Relaxed structures: Pd2Cd3

In Pd2Cd3, every Pd atom was replaced by Ni, Pt or Au. Each began in the structure of Pd2Cd3, and the atoms and the lattice relaxed within its symmetry.

Pd2Cd3 (P-3m1), relaxed in MS-B86bl (VASP):
{"group": "P-3m1", "cell": {"a": 4.547, "c": 5.514}, "sites": [["Cd", "1a", 0, 0, 0], ["Cd", "2d", "1/3", "2/3", 0.6448], ["Pd", "2d", "1/3", "2/3", 0.1456]]}

Pd2Cd3 (P-3m1), relaxed in r2SCAN+rVV10 (our DFT code):
{"group": "P-3m1", "cell": {"a": 4.507, "c": 5.484}, "sites": [["Cd", "1a", 0, 0, 0], ["Cd", "2d", "1/3", "2/3", 0.6464], ["Pd", "2d", "1/3", "2/3", 0.1496]]}

Pd2Cd3 (P-3m1), relaxed in HSE03 (our DFT code):
{"group": "P-3m1", "cell": {"a": 4.575, "c": 5.528}, "sites": [["Cd", "1a", 0, 0, 0], ["Cd", "2d", "1/3", "2/3", 0.649], ["Pd", "2d", "1/3", "2/3", 0.1498]]}

Pd2Cd3 (P-3m1), relaxed in optB88-vdW (SIESTA):
{"group": "P-3m1", "cell": {"a": 4.579, "c": 5.565}, "sites": [["Cd", "1a", 0, 0, 0], ["Cd", "2d", "1/3", "2/3", 0.6455], ["Pd", "2d", "1/3", "2/3", 0.1494]]}

Ni2Cd3 (P-3m1), relaxed in PBEsol (our DFT code):
{"group": "P-3m1", "cell": {"a": 4.313, "c": 5.232}, "sites": [["Cd", "1a", 0, 0, 0], ["Cd", "2d", "1/3", "2/3", 0.6413], ["Ni", "2d", "1/3", "2/3", 0.1329]]}

Ni2Cd3 (P-3m1), relaxed in LDA (GPAW):
{"group": "P-3m1", "cell": {"a": 4.247, "c": 5.15}, "sites": [["Cd", "1a", 0, 0, 0], ["Cd", "2d", "1/3", "2/3", 0.6427], ["Ni", "2d", "1/3", "2/3", 0.1359]]}

Ni2Cd3 (P-3m1), relaxed in MS-B86bl (VASP):
{"group": "P-3m1", "cell": {"a": 4.353, "c": 5.278}, "sites": [["Cd", "1a", 0, 0, 0], ["Cd", "2d", "1/3", "2/3", 0.6405], ["Ni", "2d", "1/3", "2/3", 0.1311]]}

Ni2Cd3 (P-3m1), relaxed in r2SCAN+rVV10 (our DFT code):
{"group": "P-3m1", "cell": {"a": 4.321, "c": 5.24}, "sites": [["Cd", "1a", 0, 0, 0], ["Cd", "2d", "1/3", "2/3", 0.6411], ["Ni", "2d", "1/3", "2/3", 0.1328]]}

Ni2Cd3 (P-3m1), relaxed in HSE03 (our DFT code):
{"group": "P-3m1", "cell": {"a": 4.382, "c": 5.289}, "sites": [["Cd", "1a", 0, 0, 0], ["Cd", "2d", "1/3", "2/3", 0.6467], ["Ni", "2d", "1/3", "2/3", 0.1379]]}

Ni2Cd3 (P-3m1), relaxed in HSE06 (our DFT code):
{"group": "P-3m1", "cell": {"a": 4.375, "c": 5.289}, "sites": [["Cd", "1a", 0, 0, 0], ["Cd", "2d", "1/3", "2/3", 0.6475], ["Ni", "2d", "1/3", "2/3", 0.1388]]}

Pt2Cd3 (P-3m1), relaxed in PBEsol (our DFT code):
{"group": "P-3m1", "cell": {"a": 4.523, "c": 5.464}, "sites": [["Cd", "1a", 0, 0, 0], ["Cd", "2d", "1/3", "2/3", 0.6391], ["Pt", "2d", "1/3", "2/3", 0.1426]]}

Pt2Cd3 (P-3m1), relaxed in LDA (GPAW):
{"group": "P-3m1", "cell": {"a": 4.464, "c": 5.406}, "sites": [["Cd", "1a", 0, 0, 0], ["Cd", "2d", "1/3", "2/3", 0.6397], ["Pt", "2d", "1/3", "2/3", 0.1443]]}

Pt2Cd3 (P-3m1), relaxed in MS-B86bl (VASP):
{"group": "P-3m1", "cell": {"a": 4.56, "c": 5.491}, "sites": [["Cd", "1a", 0, 0, 0], ["Cd", "2d", "1/3", "2/3", 0.6375], ["Pt", "2d", "1/3", "2/3", 0.1395]]}

Pt2Cd3 (P-3m1), relaxed in r2SCAN+rVV10 (our DFT code):
{"group": "P-3m1", "cell": {"a": 4.531, "c": 5.483}, "sites": [["Cd", "1a", 0, 0, 0], ["Cd", "2d", "1/3", "2/3", 0.6409], ["Pt", "2d", "1/3", "2/3", 0.146]]}

Pt2Cd3 (P-3m1), relaxed in HSE03 (our DFT code):
{"group": "P-3m1", "cell": {"a": 4.584, "c": 5.51}, "sites": [["Cd", "1a", 0, 0, 0], ["Cd", "2d", "1/3", "2/3", 0.6406], ["Pt", "2d", "1/3", "2/3", 0.143]]}

Pt2Cd3 (P-3m1), relaxed in HSE06 (our DFT code):
{"group": "P-3m1", "cell": {"a": 4.58, "c": 5.505}, "sites": [["Cd", "1a", 0, 0, 0], ["Cd", "2d", "1/3", "2/3", 0.6404], ["Pt", "2d", "1/3", "2/3", 0.1427]]}

Au2Cd3 (P-3m1), relaxed in PBEsol (our DFT code):
{"group": "P-3m1", "cell": {"a": 4.602, "c": 5.627}, "sites": [["Au", "2d", "1/3", "2/3", 0.1549], ["Cd", "1a", 0, 0, 0], ["Cd", "2d", "1/3", "2/3", 0.6436]]}

Au2Cd3 (P-3m1), relaxed in LDA (GPAW):
{"group": "P-3m1", "cell": {"a": 4.546, "c": 5.567}, "sites": [["Au", "2d", "1/3", "2/3", 0.1569], ["Cd", "1a", 0, 0, 0], ["Cd", "2d", "1/3", "2/3", 0.6444]]}

Au2Cd3 (P-3m1), relaxed in MS-B86bl (VASP):
{"group": "P-3m1", "cell": {"a": 4.644, "c": 5.656}, "sites": [["Au", "2d", "1/3", "2/3", 0.1537], ["Cd", "1a", 0, 0, 0], ["Cd", "2d", "1/3", "2/3", 0.6435]]}

Au2Cd3 (P-3m1), relaxed in r2SCAN+rVV10 (our DFT code):
{"group": "P-3m1", "cell": {"a": 4.608, "c": 5.659}, "sites": [["Au", "2d", "1/3", "2/3", 0.1589], ["Cd", "1a", 0, 0, 0], ["Cd", "2d", "1/3", "2/3", 0.6453]]}

Au2Cd3 (P-3m1), relaxed in HSE03 (our DFT code):
{"group": "P-3m1", "cell": {"a": 4.686, "c": 5.667}, "sites": [["Au", "2d", "1/3", "2/3", 0.1529], ["Cd", "1a", 0, 0, 0], ["Cd", "2d", "1/3", "2/3", 0.6442]]}

Au2Cd3 (P-3m1), relaxed in HSE06 (our DFT code):
{"group": "P-3m1", "cell": {"a": 4.68, "c": 5.661}, "sites": [["Au", "2d", "1/3", "2/3", 0.1522], ["Cd", "1a", 0, 0, 0], ["Cd", "2d", "1/3", "2/3", 0.6437]]}

Au2Cd3 (P-3m1), relaxed in optB88-vdW (SIESTA):
{"group": "P-3m1", "cell": {"a": 4.692, "c": 5.742}, "sites": [["Au", "2d", "1/3", "2/3", 0.1555], ["Cd", "1a", 0, 0, 0], ["Cd", "2d", "1/3", "2/3", 0.6431]]}

Ni2Cd3 (P-3m1), held on the lattice of Pd2Cd3, relaxed in r2SCAN (our DFT code):
{"group": "P-3m1", "cell": {"a": 4.538, "c": 5.505}, "sites": [["Cd", "1a", 0, 0, 0], ["Cd", "2d", "1/3", "2/3", 0.6418], ["Ni", "2d", "1/3", "2/3", 0.1215]]}

Ni2Cd3 (P-3m1), held on the lattice of Pd2Cd3, relaxed in PBEsol (our DFT code):
{"group": "P-3m1", "cell": {"a": 4.497, "c": 5.465}, "sites": [["Cd", "1a", 0, 0, 0], ["Cd", "2d", "1/3", "2/3", 0.6419], ["Ni", "2d", "1/3", "2/3", 0.1229]]}

Ni2Cd3 (P-3m1), held on the lattice of Pd2Cd3, relaxed in LDA (GPAW):
{"group": "P-3m1", "cell": {"a": 4.434, "c": 5.399}, "sites": [["Cd", "1a", 0, 0, 0], ["Cd", "2d", "1/3", "2/3", 0.6429], ["Ni", "2d", "1/3", "2/3", 0.125]]}

Ni2Cd3 (P-3m1), held on the lattice of Pd2Cd3, relaxed in MS-B86bl (VASP):
{"group": "P-3m1", "cell": {"a": 4.547, "c": 5.514}, "sites": [["Cd", "1a", 0, 0, 0], ["Cd", "2d", "1/3", "2/3", 0.6401], ["Ni", "2d", "1/3", "2/3", 0.119]]}

Ni2Cd3 (P-3m1), held on the lattice of Pd2Cd3, relaxed in r2SCAN+rVV10 (our DFT code):
{"group": "P-3m1", "cell": {"a": 4.507, "c": 5.484}, "sites": [["Cd", "1a", 0, 0, 0], ["Cd", "2d", "1/3", "2/3", 0.642], ["Ni", "2d", "1/3", "2/3", 0.1231]]}

Ni2Cd3 (P-3m1), held on the lattice of Pd2Cd3, relaxed in HSE03 (our DFT code):
{"group": "P-3m1", "cell": {"a": 4.575, "c": 5.528}, "sites": [["Cd", "1a", 0, 0, 0], ["Cd", "2d", "1/3", "2/3", 0.6497], ["Ni", "2d", "1/3", "2/3", 0.13]]}

Ni2Cd3 (P-3m1), held on the lattice of Pd2Cd3, relaxed in HSE06 (our DFT code):
{"group": "P-3m1", "cell": {"a": 4.571, "c": 5.525}, "sites": [["Cd", "1a", 0, 0, 0], ["Cd", "2d", "1/3", "2/3", 0.6508], ["Ni", "2d", "1/3", "2/3", 0.1311]]}
